Relaxed structures: CoNi3Si8

Shear strain was applied to CoNi3Si8 between [001] and [100]. The strain is the decrease of the right angle between them, in hundredths of a radian. Indices refer to the conventional cell of the ordered crystal (Pmmm). On the cubic axes of the simpler crystal in which Co and Ni aren't told apart, [001] is of the type <110> and [100] is of the type <110>. Only the atoms relaxed in the strained cells.

CoNi3Si8 (Pmmm), +1.12% shear strain between [001] and [100], relaxed in LDA (VASP) (doubtful: the result may have an error that comes from the set-up or the analysis):
{"group": "P2/m", "cell": {"a": 3.774, "b": 5.312, "c": 7.543, "beta": 90.64}, "sites": [["Co", "1e", 0.5, 0.5, 0], ["Ni", "1h", 0.5, 0.5, 0.5], ["Ni", "2m", 0.0011, 0, 0.2517], ["Si", "2i", 0, 0.2529, 0], ["Si", "2k", 0, 0.2511, 0.5], ["Si", "4o", 0.4991, 0.2515, 0.7533]]}

CoNi3Si8 (Pmmm), +2.25% shear strain between [001] and [100], relaxed in LDA (VASP) (doubtful: the result may have an error that comes from the set-up or the analysis):
{"group": "P2/m", "cell": {"a": 3.774, "b": 5.312, "c": 7.543, "beta": 91.29}, "sites": [["Co", "1e", 0.5, 0.5, 0], ["Ni", "1h", 0.5, 0.5, 0.5], ["Ni", "2m", 0.0022, 0, 0.2517], ["Si", "2i", 0, 0.2529, 0], ["Si", "2k", 0, 0.2511, 0.5], ["Si", "4o", 0.4983, 0.2515, 0.7533]]}

CoNi3Si8 (Pmmm), +3.38% shear strain between [001] and [100], relaxed in LDA (VASP) (doubtful: the result may have an error that comes from the set-up or the analysis):
{"group": "P2/m", "cell": {"a": 3.774, "b": 5.312, "c": 7.544, "beta": 91.94}, "sites": [["Co", "1e", 0.5, 0.5, 0], ["Ni", "1h", 0.5, 0.5, 0.5], ["Ni", "2m", 0.0032, 0, 0.2517], ["Si", "2i", 0, 0.2529, 0], ["Si", "2k", 0, 0.2511, 0.5], ["Si", "4o", 0.4974, 0.2516, 0.7533]]}
